TiNi3 (Fm-3m)

TiNi3 was built from TiCu3 (I4/mmm) by replacing Cu by Ag, then replacing Ag by Ni.

Structure relaxed by r2SCAN in the program VASP. Also run on that structure: the hybrid HSE06 (VASP). Relaxed separately: PBEsol (VASP) and the machine-learned potential MACE-MPA-0.

Computing times, on virtual CPUs of a shared AMD EPYC server
Method | k-points | One run
r2SCAN (VASP) | 10×10×10 | not given
PBEsol (VASP) | 10×10×10 | not given
TPSS (Quantum ESPRESSO) | 10×10×10 | 11 min on 4 CPUs
v2-sregTM (VASP) | 10×10×10 | not given
HSE06 (VASP) | 8×8×8 | not given
RPA@PBEsol (VASP) | n/a | not given
MACE-MPA-0 | n/a | under 1 s on 1 CPU
One run is the wall time to compute the 4-atom cell from scratch, at fixed geometry with those k-points, plus any analysis of its bands, orbitals and charges, which differs between methods. HSE06 (VASP) takes its exact exchange from every second k-point along each axis. The RPA's time for a cell covers about twenty starts of its program, on the primitive cell and several k-meshes, which count as one run.

A machine-learned potential finds that this structure, once disturbed, distorts and gains at least 116 meV per atom. The properties listed below are for a state with no moment on Ni. Optical values are for the mean permittivity over polarisations, from direct transitions, broadened by 0.1 eV or more, and lack excitons, local fields and phonons. They have a k-mesh of their own (24×24×24), which can leave them a few per cent off. Free electrons have Gaussian fillings of 0.2 eV here, and an assumed damping of 0.1 eV. In tests on known metals, the reflectance of orange or red light was typically 5 points off, but up to 30 in coloured ones such as copper and gold. In tests on known crystals, the index and extinction at 193 nm were typically 0.1 off, and at times 0.6. The Fermi velocity is from interpolated bands, which at times puts it 10 to 20% too low. HSE06 tends to make a metal's bands too wide and its moments too large, so a GGA is often nearer to measurement. The density of states is a broadened average over interpolated bands, and can be 20% or more from the value at the Fermi level itself.

The crystal is cubic (Fm-3m). Its primitive cell in POSCAR format:
TiNi3
1.0
2.0177 2.0177 2.8535
2.0177 -2.0177 2.8535
4.0354 0 0
Ti Ni
1 3
Direct
0 0 0
0.5 0.5 0.5
0.75 0.75 0.75
0.25 0.25 0.25

At 0 K, PBEsol finds it unstable against strain, though LDA in the program GPAW finds no imaginary vibration at the zone centre. The RPA's numerical error is about 5 meV per atom in a crystal with a clear gap and 15 in one without (40 in a magnetic metal), or at times three times that, so it doesn't resolve smaller differences. Its formation energies count from magnetic elements whose own energies can be 0.1 to 0.2 eV per atom off. In RPA@PBEsol (VASP), at the r2SCAN geometry and so with some strain energy, this crystal's formation energy from the elements is −0.246 eV/atom.

Property | r2SCAN | HSE06 | PBEsol | MACE-MPA-0
Formation energy (eV/atom) | −0.282 | n/a | −0.323 | −0.315
Volume per atom (Å³) | 11.62 | n/a | 11.45 | 11.79
Reflectance at 589 nm (%) | 53.4 | n/a | 54.2 | n/a
Refractive index at 589 nm | 3.79 | n/a | 4.04 | n/a
Extinction coefficient at 193 nm | 1.84 | n/a | 1.75 | n/a
Density of states at E_F (states/eV per atom) | 0.82 | 0.58 | 0.83 | n/a
Highest phonon at Γ (cm⁻¹) | n/a | n/a | 250 | 223
Mean Fermi velocity (10⁵ m/s) | 2.6 | 4.0 | 2.6 | n/a

It has no band gap in r2SCAN, and the states at the Fermi level are mainly Ni d and Ti d. It has none in HSE06 either. In GPAW, PBEsol gives a refractive index at 589 nm of 3.69 (while in VASP it gives 4.04). The force field EAM disagrees on the volume per atom, giving 12.72 Å³.